Crystal record: TiRu2 (P-6m2)

This crystal was derived from MoRu2 (P-6m2; itself made from Ru by substitution) by replacing Mo by Ti.

The geometry is from PBEsol (420 eV cutoff) under symmetry constraints. Values from the hybrid HSE06 follow a separate relaxation.

Computing times, on virtual CPUs of a shared AMD EPYC server
Method | k-points | One run
PBEsol | 15×15×3 | 26 s on 1 CPU
r2SCAN | 15×15×3 | 45 s on 1 CPU
HSE06 | 12×12×3 | 46 s on 4 CPUs
One run is the wall time to compute the 6-atom cell from scratch, at fixed geometry with those k-points, plus any analysis of its bands, orbitals and charges, which differs between methods.

A machine-learned potential finds that this structure, once disturbed, distorts and gains at least 45 meV per atom. The plasma energy is the unscreened one, from the bands' slopes on the Fermi surface, which was sampled on a fine grid of its own, and not on the k-mesh. It is not the plasmon's energy, which is shifted by transitions between bands. Among metals that have been measured, Drude fits to optical data mostly come within 10% of such values for simple and noble metals. They are up to about 40% lower for transition metals and their compounds, and lower still for strongly correlated ones. The mean over directions is a root mean square, and can be far from the value in any one direction: here the values in the basal plane and along c differ by a factor of up to 1.9. The product ρλ of resistivity and mean free path follows from the Fermi surface alone, which was sampled on a fine grid of its own, and not on the k-mesh. It assumes one mean free path λ for all electrons, and gives neither ρ nor λ by itself. The smaller it is, the less resistivity a thin film's or wire's surfaces add. As a guide to real films it is rough: among metals that have been measured, fits to resistivity against thickness match it for some, and are larger for most, at times tenfold. The mean over directions is a harmonic one, and can be far from the value in any one direction: here the values in the basal plane and along c differ by a factor of up to 1.9. HSE06 tends to make a metal's bands too wide and its moments too large, so a GGA is often nearer to measurement.

The crystal is hexagonal (P-6m2). Its primitive cell in extended XYZ format, in Å:
6
Lattice="2.7622 0 0 -1.3811 2.3921 0 0 0 12.7752" pbc="T T T"
Ti 0 0 4.311
Ti 0 0 8.464
Ru 0 0 0
Ru 0 1.595 2.068
Ru 0 1.595 6.388
Ru 0 1.595 10.707

At 0 K, PBEsol finds it unstable, with imaginary vibration at the zone centre (down to 84i cm⁻¹).

Property | Method and value
Formation energy (eV/atom) | PBEsol gives −0.089, HSE06 gives −0.117
Volume per atom (Å³) | PBEsol gives 14.07, HSE06 gives 14.14
Drude plasma energy (mean over directions), in eV | PBEsol gives 4.69
Resistivity times mean free path, ρλ (mean over directions), in 10⁻¹⁶ Ω m² | PBEsol gives 8.56

It has no band gap in PBEsol, and the states at the Fermi level are mainly Ru d and Ti d. It has none in HSE06 either.